Relaxed structures: SnSi3Ge4

In SnSi3Ge4, one Si atom in 12 (site 1 of 3) was replaced by B or Al. All runs used one cell of 32 atoms, in which the atoms and the lattice relaxed.

SnSi3Ge4 (Cm), relaxed in r2SCAN:
{"group": "Cm", "cell": {"a": 14.968, "b": 4.001, "c": 6.954, "beta": 117.6}, "sites": [["Ge", "2a", 0.0427, 0, 0.3886], ["Ge", "2a", 0.2126, 0.5, 0.0496], ["Ge", "2a", 0.273, 0, 0.9385], ["Ge", "2a", 0.4678, 0.5, 0.6343], ["Si", "2a", 0.0302, 0.5, 0.8511], ["Si", "2a", 0.224, 0, 0.5544], ["Si", "2a", 0.2812, 0.5, 0.4484], ["Sn", "2a", 0.4687, 0, 0.135]]}

SnSi3Ge4 (Cm), relaxed in PBEsol:
{"group": "Cm", "cell": {"a": 14.935, "b": 3.994, "c": 6.945, "beta": 117.63}, "sites": [["Ge", "2a", 0.0434, 0, 0.3895], ["Ge", "2a", 0.2121, 0.5, 0.0496], ["Ge", "2a", 0.2727, 0, 0.9385], ["Ge", "2a", 0.4675, 0.5, 0.6338], ["Si", "2a", 0.0296, 0.5, 0.8505], ["Si", "2a", 0.2249, 0, 0.5549], ["Si", "2a", 0.2811, 0.5, 0.448], ["Sn", "2a", 0.4686, 0, 0.1351]]}

B substituting for Si (site 1 of 3) in SnSi3Ge4 (Cm), 1 in 12, relaxed in r2SCAN:
32
Lattice="0 7.8766 0 3.2081 -3.9383 -6.1171 -11.6906 -3.9383 -6.1346" pbc="T T T"
Ge -9.157 -3.938 -10.009
Ge -9.161 0 -9.983
Si -5.786 -5.916 -9.508
Si -5.786 -1.961 -9.508
Si -6.983 -3.938 -8.864
Si -6.979 0 -8.8
Ge -3.601 -1.924 -8.533
Ge -3.601 1.924 -8.533
Sn -3.368 -3.938 -6.957
Sn -10.75 -1.945 -6.928
Sn -10.75 1.945 -6.928
Sn -3.511 0 -6.777
Ge 0.18 -1.963 -6.457
Ge 0.18 1.963 -6.457
Ge -7.249 -3.938 -6.426
Ge -7.026 0 -6.301
Ge -1.111 0 -5.76
Ge -1.08 3.938 -5.763
Ge -8.456 -1.925 -5.738
Ge -8.456 1.925 -5.738
Si 2.264 -1.972 -5.22
B -5.189 0 -5.21
Si 2.264 1.972 -5.22
Si -5.183 3.938 -5.194
Ge -4.95 -1.791 -4.021
Ge -4.95 1.791 -4.021
Si -1.527 0 -3.39
Si -1.608 3.938 -3.418
Si -2.795 1.943 -2.791
Si -2.795 5.934 -2.791
Ge 0.633 0 -2.37
Ge 0.566 3.938 -2.414

B substituting for Si (site 1 of 3) in SnSi3Ge4 (Cm), 1 in 12, relaxed in PBEsol:
32
Lattice="0 7.8562 0 3.2041 -3.9281 -6.1054 -11.6667 -3.9281 -6.118" pbc="T T T"
Ge -9.132 -3.928 -9.98
Ge -9.138 0 -9.953
Si -5.781 -5.903 -9.486
Si -5.781 -1.953 -9.486
Si -6.964 -3.928 -8.839
Si -6.966 0 -8.77
Ge -3.592 -1.909 -8.521
Ge -3.592 1.909 -8.521
Sn -3.367 -3.928 -6.951
Sn -10.725 -1.932 -6.909
Sn -10.725 1.932 -6.909
Sn -3.504 0 -6.752
Ge -7.229 -3.928 -6.407
Ge 0.187 -1.959 -6.447
Ge 0.187 1.959 -6.447
Ge -6.995 0 -6.28
Ge -1.08 3.928 -5.757
Ge -8.433 -1.915 -5.721
Ge -1.104 0 -5.748
Ge -8.433 1.915 -5.721
Si 2.265 -1.968 -5.207
B -5.171 0 -5.194
Si 2.265 1.968 -5.207
Si -5.165 3.928 -5.173
Ge -4.938 -1.778 -4.017
Ge -4.938 1.778 -4.017
Si -1.525 0 -3.382
Si -1.624 3.928 -3.418
Si -2.794 1.934 -2.786
Si -2.794 5.922 -2.786
Ge 0.632 0 -2.361
Ge 0.55 3.928 -2.422

Al substituting for Si (site 1 of 3) in SnSi3Ge4 (Cm), 1 in 12, relaxed in r2SCAN:
32
Lattice="0 8.006 0 3.2149 -4.003 -6.1558 -11.8046 -4.003 -6.22" pbc="T T T"
Ge -9.264 -4.003 -10.116
Ge -9.267 0 -10.137
Si -5.863 -6.007 -9.625
Si -5.863 -1.999 -9.625
Si -7.059 -4.003 -8.958
Si -7.088 0 -8.988
Ge -3.674 -1.976 -8.596
Ge -3.674 1.976 -8.596
Sn -3.401 -4.003 -7.021
Sn -10.91 -2.019 -7.049
Sn -3.399 0 -6.979
Sn -10.91 2.019 -7.049
Ge -7.367 0 -6.557
Ge -7.324 -4.003 -6.494
Ge 0.185 -2 -6.468
Ge 0.185 2 -6.468
Ge -8.612 -1.999 -5.85
Ge -1.09 0 -5.811
Ge -8.612 1.999 -5.85
Ge -1.094 4.003 -5.801
Si 2.267 -2 -5.241
Al -5.311 0 -5.224
Si 2.267 2 -5.241
Si -5.233 4.003 -5.241
Ge -4.933 -2.036 -3.915
Ge -4.933 2.036 -3.915
Si -1.593 0 -3.435
Si -1.548 4.003 -3.418
Si -2.769 2.022 -2.765
Si -2.769 5.984 -2.765
Ge 0.588 0 -2.421
Ge 0.629 4.003 -2.394

Al substituting for Si (site 1 of 3) in SnSi3Ge4 (Cm), 1 in 12, relaxed in PBEsol:
32
Lattice="0 7.9897 0 3.2089 -3.9948 -6.1459 -11.7822 -3.9948 -6.2098" pbc="T T T"
Ge -9.239 -3.995 -10.097
Ge -9.244 0 -10.119
Si -5.856 -5.994 -9.613
Si -5.856 -1.995 -9.613
Si -7.07 0 -8.977
Si -7.041 -3.995 -8.941
Ge -3.67 -1.962 -8.586
Ge -3.67 1.962 -8.586
Sn -3.396 -3.995 -7.02
Sn -10.891 -2.02 -7.038
Sn -3.409 0 -6.95
Sn -10.891 2.02 -7.038
Ge -7.351 0 -6.553
Ge -7.303 -3.995 -6.483
Ge 0.188 -1.996 -6.456
Ge 0.188 1.996 -6.456
Ge -8.594 -1.995 -5.844
Ge -1.091 0 -5.806
Ge -8.594 1.995 -5.844
Ge -1.094 3.995 -5.795
Si 2.267 -1.995 -5.228
Al -5.314 0 -5.195
Si 2.267 1.995 -5.228
Si -5.216 3.995 -5.235
Ge -4.917 -2.037 -3.903
Ge -4.917 2.037 -3.903
Si -1.602 0 -3.436
Si -1.548 3.995 -3.415
Si -2.759 2.019 -2.755
Si -2.759 5.971 -2.755
Ge 0.58 0 -2.429
Ge 0.627 3.995 -2.392
